Crystal record: TaNiGe (P-62m)

The starting structure is a calculated one from the Open Quantum Materials Database.

r2SCAN: meta-GGA DFT (our DFT code), gave the structure
HSE06: hybrid DFT (our DFT code), at the r2SCAN geometry
PBEsol: plane-wave DFT (our DFT code), relaxed for itself
PET-OMat-S: machine-learned potential, relaxed for itself

Computing times, on virtual CPUs of a shared AMD EPYC server
Method | k-points | One run
r2SCAN (our DFT code) | 6×6×9 | 60 s on 1 CPU
r2SCAN (GPAW) | 6×6×9 | not given
PBEsol (our DFT code) | 6×6×9 | 35 s on 1 CPU
r2SCAN (our DFT code, second run) | 6×6×9 | 35 s on 1 CPU
HSE06 (our DFT code) | 6×6×9 | 50 s on 8 CPUs
PET-OMat-S | n/a | under 1 s on 1 CPU
PBEsol+DMFT (w2dynamics) | 12×8×8 | not given
One run is the wall time to compute the 9-atom cell from scratch, at fixed geometry with those k-points, plus any analysis of its bands, orbitals and charges, which differs between methods. DMFT's k-points and times are for primitive cells, which can have fewer atoms, and one run covers its bands and all the iterations of its loop.

The properties listed below are for a state with no moment on Ni. HSE06 tends to make a metal's bands too wide and its moments too large, so a GGA is often nearer to measurement. The density of states is a broadened average over interpolated bands, and can be 20% or more from the value at the Fermi level itself.

The crystal is hexagonal (P-62m). Its primitive cell in fractional coordinates:
a, b, c = 6.261, 6.261, 3.727 Å; α, β, γ = 90°, 90°, 120°
Ni 0.7507 0 0.5
Ni 0.2493 0.2493 0.5
Ni 0 0.7507 0.5
Ge 0 0 0
Ge 0.3333 0.6667 0.5
Ge 0.6667 0.3333 0.5
Ta 0.4192 0 0
Ta 0.5808 0.5808 0
Ta 0 0.4192 0

Property | Method and value
Formation energy (eV/atom) | r2SCAN gives −0.360, PBEsol gives −0.419, PET-OMat-S gives −0.341
Volume per atom (Å³) | r2SCAN gives 14.06, PBEsol gives 13.90, PET-OMat-S gives 14.41
Bulk modulus (GPa) | PBEsol gives 215
Density of states at E_F (states/eV per atom) | r2SCAN gives 0.69, HSE06 gives 0.41, PBEsol gives 0.75
Shear modulus (GPa) | PBEsol gives 99
Debye temperature from elasticity (K) | PBEsol gives 390
Highest phonon at Γ (cm⁻¹) | PBEsol gives 287, PET-OMat-S gives 266

It has no band gap in r2SCAN, and the states at the Fermi level are mainly Ta d and Ni d. It has none in HSE06 either. Dynamical mean-field theory (PBEsol+DMFT in w2dynamics; U = 8.5 eV and J = 0.93 eV on Ni d) describes the paramagnet at 600 K. Such results depend on U and J. The paramagnet is a Fermi liquid. It has a mass enhancement of 1.1 and no large unscreened d moment.

At 0 K, PBEsol finds an imaginary vibration in a supercell of 144 atoms, which may only come from too few k-points.